Trigonal ZrTiWTe6 from first principles

ZrTiWTe6 was modelled from ZrTi2Te6 (P-31m) by replacing 50% of the Ti by W in an ordered pattern, then rearranging the W and Zr atoms into a pattern of space group P-31c.

Structure relaxed by r2SCAN+rVV10 in the program VASP. Also run on that structure: the hybrid HSE06 (VASP) and mTASK (VASP). Relaxed separately: rev-vdW-DF2 (VASP).

Computing times, on virtual CPUs of a shared AMD EPYC server
Method | k-points | One run
r2SCAN+rVV10 (VASP) | 6×6×3 | 4.4 min on 16 CPUs
rev-vdW-DF2 (VASP) | 6×6×3 | 2.3 min on 12 CPUs
mTASK (VASP) | 6×6×3 | 19 min on 8 CPUs
HSE06 (VASP) | 6×6×4 | 2.1 h on 16 CPUs
One run is the wall time to compute the 18-atom cell from scratch, at fixed geometry with those k-points, plus any analysis of its bands, orbitals and charges, which differs between methods. HSE06 (VASP) takes its exact exchange from every second k-point along each axis.

HSE06 tends to make a metal's bands too wide and its moments too large, so a GGA is often nearer to measurement. mTASK is a more strongly nonlocal form of the meta-GGA TASK, made for the gaps of low-dimensional materials. The density of states is a broadened average over interpolated bands, and can be 20% or more from the value at the Fermi level itself.

Property | r2SCAN+rVV10 | HSE06 | rev-vdW-DF2 | mTASK
Formation energy (eV/atom) | −0.550 | n/a | −0.468 | n/a
Volume per atom (Å³) | 27.69 | n/a | 26.83 | n/a
Density of states within 0.4 eV of E_F (states/eV per atom) | 0.58 | 0.43 | 0.62 | 0.53

It has no band gap in r2SCAN+rVV10, and the states at the Fermi level are mainly W d and Te p. It has none in HSE06 either.

The crystal is trigonal (P-31c). Its primitive cell in POSCAR format:
ZrTiWTe6
1.0
6.5112 0 0
-3.2556 5.6389 0
0 0 13.576
W Zr Ti Te
2 2 2 12
Direct
0.3333 0.6667 0
0 0 0.5
0.3333 0.6667 0.5
0 0 0
0.6667 0.3333 0
0.6667 0.3333 0.5
0.3448 0.999 0.1303
0.3323 0.0115 0.6303
0.6792 0.0115 0.3697
0.6542 0.999 0.8697
0.001 0.3458 0.1303
0.9885 0.3208 0.6303
0.9885 0.6677 0.3697
0.001 0.6552 0.8697
0.6542 0.6552 0.1303
0.6792 0.6677 0.6303
0.3323 0.3208 0.3697
0.3448 0.3458 0.8697